Nb2CrN3 (P-6m2)

Nb2CrN3 was derived from Nb2MoN3 (P-6m2; itself made from NbN by substitution) by replacing Mo by Cr.

VASP relaxed the cell in PBEsol, with PBE PAW potentials (N, Cr_pv, Nb_sv), a 520 eV cutoff, Gaussian smearing of 0.1 eV. That geometry also served for rSCAN (GPAW). A copy was also relaxed with the machine-learned potential SevenNet-l3i5.

Computing times, on virtual CPUs of a shared server
Method | k-points | One run
PBEsol (VASP) | 11×11×2 | not given
rSCAN (GPAW) | 11×11×2 | 9.1 min on 8 CPUs
SevenNet-l3i5 | n/a | 1.3 s on 1 CPU
One run is the wall time to compute the 12-atom cell from scratch, at fixed geometry with those k-points, plus any analysis of its bands, orbitals and charges, which differs between methods.

A machine-learned potential finds that this structure, once disturbed, distorts and gains at least 110 meV per atom. The density of states is a broadened average over interpolated bands, and can be 20% or more from the value at the Fermi level itself. The spins were started parallel, and another order may lie lower.

The crystal is hexagonal, P-6m2 (No. 187), with a = 2.914 Å, c = 15.836 Å. Its sites are N 2g (0, 0, 0.0859), 2g (0, 0, 0.4128), 2g (0, 0, 0.2393); Nb 1c (1/3, 2/3, 0), 1f (2/3, 1/3, 1/2), 2h (1/3, 2/3, 0.3247); Cr 2i (2/3, 1/3, 0.1624).

Property | PBEsol | SevenNet-l3i5 | rSCAN
Formation energy (eV/atom) | −0.993 | −0.717 | n/a
Spin moment per atom (μB) | 0.21 | n/a | 0.48
Volume per atom (Å³) | 9.71 | 10.16 | n/a
Density of states within 0.4 eV of E_F (states/eV per atom) | 0.48 | n/a | 0.37

It has no band gap in PBEsol, and the states at the Fermi level are mainly Cr d and Nb d.

At 0 K, SevenNet-l3i5 finds it unstable, with imaginary vibration at the zone centre (down to 82i cm⁻¹).